Crystal record: Ru3PdAl4 (Pmmm)

This crystal was built from Ru3AuAl4 (Pmmm) by replacing Au by Pd.

How was it computed?
The geometry is from r2SCAN (our DFT code, 500 eV cutoff) under symmetry constraints. Values from PBEsol (our DFT code) follow a separate relaxation.

Computing times, on virtual CPUs of a shared AMD EPYC server
Method | k-points | One run
r2SCAN (our DFT code) | 12×9×5 | 59 s on 1 CPU
PBEsol (our DFT code) | 12×9×5 | 37 s on 1 CPU
TM (VASP) | 12×9×5 | not given
r2SCAN+SOC (our DFT code) | 12×9×5 | 63 s on 2 CPUs
HSE06 (our DFT code) | 10×7×4 | 55 s on 4 CPUs
HSEsol (our DFT code) | 10×7×4 | 49 s on 4 CPUs
One run is the wall time to compute the 8-atom cell from scratch, at fixed geometry with those k-points, plus any analysis of its bands, orbitals and charges, which differs between methods.

The resistivity is only the part that phonons cause in a perfect, ordered crystal, by the Boltzmann equation with harmonic phonons and no thermal expansion. In tests, half of 74 compounds measured 1.1 to 2 times r2SCAN's value, or 1.2 to 2.1 times PBEsol's, in part from their defects. A quarter measured more, carbides often several times as much, and a few about a third less than was computed. The mean over directions is the inverse of the mean conductivity, and is near a polycrystal's value.

Where are the atoms?
The crystal is orthorhombic (Pmmm). Its primitive cell in extended XYZ format, in Å:
8
Lattice="3.0323 0 0 0 4.1962 0 0 0 8.4284" pbc="T T T"
Al 1.516 2.098 0
Al 1.516 2.098 4.214
Al 1.516 0 2.026
Al 1.516 0 6.402
Ru 0 0 0
Ru 0 2.098 2.163
Ru 0 2.098 6.265
Pd 0 0 4.214

What is known of its stability?
At 0 K, r2SCAN finds no imaginary vibration in a supercell of 192 atoms.

What does the calculation predict?
Property | Method and value
Formation energy (eV/atom) | r2SCAN gives −0.840, PBEsol gives −0.765
Volume per atom (Å³) | r2SCAN gives 13.41, PBEsol gives 13.31
Resistivity from phonons at 300 K (mean over directions), in μΩ cm | r2SCAN gives 9.02, PBEsol gives 10.44
Bulk modulus (GPa) | PBEsol gives 208

It has no band gap in r2SCAN, and the states at the Fermi level are mainly Ru d. It has none in HSE06 or HSEsol either.